Relaxed structures: HgZn4SeTe4

Films of HgZn4SeTe4 with (11-20) faces were cut to different thicknesses. Each has the bulk's composition, and bare surfaces. Indices refer to the conventional cell of the ordered crystal (R3m). The in-plane lattice was held at the bulk's, and all atoms relaxed.

HgZn4SeTe4 (R3m), relaxed in HSE06:
{"group": "R3m", "cell": {"a": 4.344, "c": 53.291}, "sites": [["Hg", "3a", 0, 0, 0.2999], ["Se", "3a", 0, 0, 0.5485], ["Te", "3a", 0, 0, 0.152], ["Te", "3a", 0, 0, 0.3523], ["Te", "3a", 0, 0, 0.7521], ["Te", "3a", 0, 0, 0.9443], ["Zn", "3a", 0, 0, 0.1022], ["Zn", "3a", 0, 0, 0.5021], ["Zn", "3a", 0, 0, 0.7022], ["Zn", "3a", 0, 0, 0.8945]]}

The (11-20) surface of HgZn4SeTe4 (R3m), 4.3 Å film, relaxed in HSE06:
20
Lattice="17.9281 -0.0067 0 -1.0502 7.452 0 0 0 15.1452" pbc="T T F"
Te 14.424 3.366 6.066
Te -0.06 6.54 6.242
Te 4.125 2.089 6.271
Te 7.284 5.094 6.27
Se 11.421 0.485 6.584
Zn 1.802 1.369 7.237
Zn 12.167 2.713 7.199
Zn 4.966 4.37 7.234
Hg 15.366 5.741 7.18
Zn 8.15 7.325 7.309
Zn 8.675 3.599 7.836
Zn 5.491 0.644 7.911
Zn 1.277 5.095 7.908
Zn 11.642 6.439 7.946
Hg 15.891 2.015 7.966
Se 10.896 4.211 8.561
Te 7.809 1.368 8.875
Te 0.465 2.814 8.903
Te 3.6 5.815 8.874
Te 13.899 7.092 9.08

The (11-20) surface of HgZn4SeTe4 (R3m), 4.3 Å film, relaxed in PBEsol:
20
Lattice="17.7462 -0.0008 0 -1.0371 7.3592 0 0 0 15.1452" pbc="T T F"
Te 14.258 3.329 6.058
Te -0.053 6.471 6.246
Te 4.087 2.065 6.274
Te 7.214 5.028 6.272
Se 11.302 0.48 6.568
Zn 12.037 2.683 7.208
Zn 4.926 4.315 7.246
Hg 15.209 5.676 7.192
Zn 1.794 1.358 7.254
Zn 8.075 7.228 7.319
Zn 8.593 3.549 7.827
Zn 5.444 0.635 7.899
Zn 1.276 5.038 7.891
Zn 11.519 6.363 7.937
Hg 15.728 1.996 7.953
Se 10.784 4.159 8.577
Te 7.733 1.348 8.873
Te 0.465 2.791 8.899
Te 3.569 5.744 8.871
Te 13.739 7.008 9.087

The (11-20) surface of HgZn4SeTe4 (R3m), 4.3 Å film, relaxed in r2SCAN:
20
Lattice="17.8988 0.0024 0 -1.0447 7.4131 0 0 0 15.1452" pbc="T T F"
Te 14.378 3.351 6.043
Te 4.121 2.086 6.281
Te 7.275 5.071 6.279
Te -0.052 6.521 6.251
Se 11.4 0.48 6.597
Zn 1.81 1.372 7.248
Zn 12.148 2.697 7.197
Zn 4.969 4.352 7.242
Hg 15.338 5.717 7.194
Zn 8.147 7.283 7.321
Zn 8.67 3.577 7.825
Zn 5.491 0.645 7.903
Zn 1.287 5.079 7.898
Zn 11.626 6.404 7.948
Hg 15.861 2.01 7.951
Se 10.877 4.186 8.548
Te 7.798 1.364 8.866
Te 0.47 2.814 8.894
Te 3.599 5.792 8.864
Te 13.855 7.058 9.102

The (11-20) surface of HgZn4SeTe4 (R3m), 6.4 Å film, relaxed in HSE06:
30
Lattice="17.9281 -0.0067 0 -1.0502 7.452 0 0 0 17.2904" pbc="T T F"
Te 14.455 3.221 6.102
Te 4.266 1.931 6.32
Te 7.505 4.876 6.325
Te 0.16 6.391 6.294
Se 11.505 0.423 6.56
Hg 15.464 5.705 6.754
Zn 5.043 4.33 6.943
Zn 1.806 1.385 6.959
Zn 12.071 2.737 7.034
Zn 8.169 7.288 6.982
Zn 5.159 0.973 8.645
Te 7.828 1.293 8.645
Hg 15.405 2.429 8.645
Te 0.393 2.796 8.645
Zn 8.436 3.914 8.645
Se 10.934 4.205 8.645
Zn 0.989 5.425 8.645
Te 3.667 5.768 8.645
Zn 11.298 6.815 8.645
Te 13.939 7.085 8.645
Zn 1.806 1.385 10.332
Zn 12.071 2.737 10.257
Zn 5.043 4.33 10.348
Zn 8.169 7.288 10.308
Hg 15.464 5.705 10.536
Se 11.505 0.423 10.731
Te 4.266 1.931 10.97
Te 7.505 4.876 10.965
Te 0.16 6.391 10.996
Te 14.455 3.221 11.189

The (11-20) surface of HgZn4SeTe4 (R3m), 6.4 Å film, relaxed in PBEsol:
30
Lattice="17.7462 -0.0008 0 -1.0371 7.3592 0 0 0 17.2904" pbc="T T F"
Te 14.296 3.172 6.104
Te 4.223 1.909 6.34
Te 7.439 4.808 6.343
Te 0.182 6.315 6.314
Se 11.392 0.412 6.57
Hg 15.321 5.629 6.796
Zn 1.796 1.368 7.018
Zn 5.009 4.272 6.998
Zn 8.097 7.187 7.04
Zn 11.957 2.698 7.084
Zn 5.097 0.98 8.645
Te 7.734 1.29 8.645
Hg 15.229 2.426 8.645
Te 0.37 2.786 8.645
Zn 8.341 3.875 8.645
Se 10.81 4.169 8.645
Zn 0.982 5.378 8.645
Te 3.625 5.716 8.645
Zn 11.162 6.729 8.645
Te 13.775 7.005 8.645
Zn 11.957 2.698 10.206
Zn 1.796 1.368 10.272
Zn 5.009 4.272 10.292
Zn 8.097 7.187 10.25
Hg 15.321 5.629 10.494
Se 11.392 0.412 10.721
Te 7.439 4.808 10.947
Te 4.223 1.909 10.95
Te 0.182 6.315 10.977
Te 14.296 3.172 11.186

The (11-20) surface of HgZn4SeTe4 (R3m), 6.4 Å film, relaxed in r2SCAN:
30
Lattice="17.8988 0.0024 0 -1.0447 7.4131 0 0 0 17.2904" pbc="T T F"
Te 14.405 3.21 6.082
Te 4.259 1.931 6.332
Te 7.499 4.853 6.335
Te 0.188 6.365 6.306
Se 11.477 0.421 6.572
Hg 15.462 5.679 6.772
Zn 1.818 1.381 6.997
Zn 5.054 4.307 6.975
Zn 8.165 7.244 7.017
Zn 12.051 2.718 7.058
Zn 5.151 0.979 8.645
Te 7.811 1.293 8.645
Hg 15.324 2.456 8.645
Te 0.381 2.786 8.645
Zn 8.423 3.898 8.645
Se 10.909 4.187 8.645
Zn 1.004 5.395 8.645
Te 3.669 5.747 8.645
Zn 11.273 6.776 8.645
Te 13.898 7.054 8.645
Zn 12.051 2.718 10.233
Zn 1.818 1.381 10.294
Zn 5.054 4.307 10.316
Zn 8.165 7.244 10.274
Hg 15.462 5.679 10.518
Se 11.477 0.421 10.718
Te 4.259 1.931 10.958
Te 7.499 4.853 10.956
Te 0.188 6.365 10.985
Te 14.405 3.21 11.209

The (11-20) surface of HgZn4SeTe4 (R3m), 8.6 Å film, relaxed in HSE06:
40
Lattice="17.9281 -0.0067 0 -1.0502 7.452 0 0 0 19.4356" pbc="T T F"
Te 14.374 3.289 5.936
Te 0.117 6.373 6.226
Te 4.314 1.912 6.262
Te 7.487 4.898 6.27
Se 11.523 0.425 6.624
Hg 15.435 5.68 6.843
Zn 1.898 1.303 7.006
Zn 5.069 4.288 7.024
Zn 12.121 2.728 7.149
Zn 8.205 7.249 7.095
Hg 15.653 2.269 8.183
Zn 5.251 0.889 8.503
Zn 8.483 3.861 8.486
Zn 1.012 5.344 8.479
Zn 11.352 6.743 8.604
Te 7.89 1.261 8.738
Te 0.501 2.72 8.679
Se 10.95 4.179 8.721
Te 3.668 5.719 8.696
Te 13.985 7.052 8.765
Se 11.475 0.453 10.714
Te 4.193 1.993 10.739
Te 14.51 3.326 10.67
Te 7.365 4.987 10.698
Zn 11.878 3.017 10.831
Te -0.024 6.446 10.756
Zn 9.008 0.135 10.95
Zn 4.726 4.615 10.932
Zn 1.537 1.618 10.957
Hg 15.127 5.995 11.253
Zn 8.73 3.523 12.34
Zn 11.596 6.454 12.286
Zn 5.594 0.562 12.412
Zn 1.373 5.029 12.429
Hg 15.96 1.954 12.593
Se 10.998 4.151 12.812
Te 8.012 1.172 13.165
Te 0.642 2.647 13.21
Te 3.789 5.638 13.173
Te 13.849 7.015 13.499

The (11-20) surface of HgZn4SeTe4 (R3m), 8.6 Å film, relaxed in PBEsol:
40
Lattice="17.7462 -0.0008 0 -1.0371 7.3592 0 0 0 19.4356" pbc="T T F"
Te 14.203 3.251 5.939
Te 4.282 1.886 6.296
Te 7.415 4.833 6.302
Te 0.135 6.291 6.263
Se 11.416 0.414 6.653
Hg 15.288 5.599 6.899
Zn 1.898 1.279 7.068
Zn 5.03 4.228 7.085
Zn 12.005 2.693 7.197
Zn 8.137 7.146 7.157
Hg 15.487 2.264 8.183
Zn 5.197 0.889 8.526
Zn 8.388 3.822 8.507
Zn 1.003 5.29 8.505
Zn 11.226 6.661 8.634
Te 0.496 2.697 8.695
Se 10.829 4.137 8.736
Te 3.628 5.659 8.716
Te 7.806 1.253 8.755
Te 13.831 6.973 8.796
Te 14.35 3.293 10.639
Se 11.347 0.457 10.699
Te 4.147 1.98 10.72
Te 7.287 4.932 10.681
Te -0.023 6.377 10.741
Zn 11.745 2.981 10.801
Zn 8.906 0.142 10.929
Zn 1.521 1.61 10.93
Zn 4.678 4.568 10.91
Hg 14.968 5.943 11.253
Zn 11.486 6.373 12.238
Zn 8.656 3.466 12.278
Zn 5.549 0.549 12.351
Zn 1.379 4.959 12.368
Hg 15.807 1.92 12.536
Se 10.898 4.094 12.783
Te 7.934 1.153 13.134
Te 3.763 5.565 13.14
Te 0.653 2.611 13.172
Te 13.684 6.931 13.496

The (11-20) surface of HgZn4SeTe4 (R3m), 8.6 Å film, relaxed in r2SCAN:
40
Lattice="17.8988 0.0024 0 -1.0447 7.4131 0 0 0 19.4356" pbc="T T F"
Te 14.306 3.299 5.905
Te 0.134 6.341 6.248
Te 4.317 1.905 6.281
Te 7.478 4.878 6.288
Se 11.503 0.426 6.65
Hg 15.417 5.658 6.883
Zn 1.918 1.291 7.038
Zn 5.077 4.263 7.054
Zn 8.206 7.206 7.129
Zn 12.098 2.718 7.169
Hg 15.627 2.251 8.113
Zn 5.247 0.891 8.518
Zn 8.467 3.851 8.499
Zn 1.018 5.318 8.494
Zn 11.333 6.714 8.624
Te 7.877 1.262 8.739
Te 0.503 2.707 8.678
Se 10.923 4.165 8.722
Te 3.666 5.694 8.699
Te 13.951 7.023 8.805
Te 14.473 3.316 10.63
Se 11.446 0.459 10.714
Te 4.188 1.988 10.737
Te 7.355 4.968 10.697
Zn 11.855 3.007 10.811
Te -0.019 6.413 10.758
Zn 8.989 0.145 10.936
Zn 1.54 1.611 10.941
Zn 4.725 4.598 10.917
Hg 15.105 5.958 11.322
Zn 8.729 3.499 12.306
Zn 11.576 6.425 12.267
Zn 5.599 0.556 12.382
Zn 1.396 4.998 12.397
Hg 15.94 1.951 12.553
Se 10.981 4.133 12.786
Te 8 1.171 13.148
Te 0.657 2.634 13.187
Te 3.795 5.612 13.154
Te 13.784 7.005 13.531
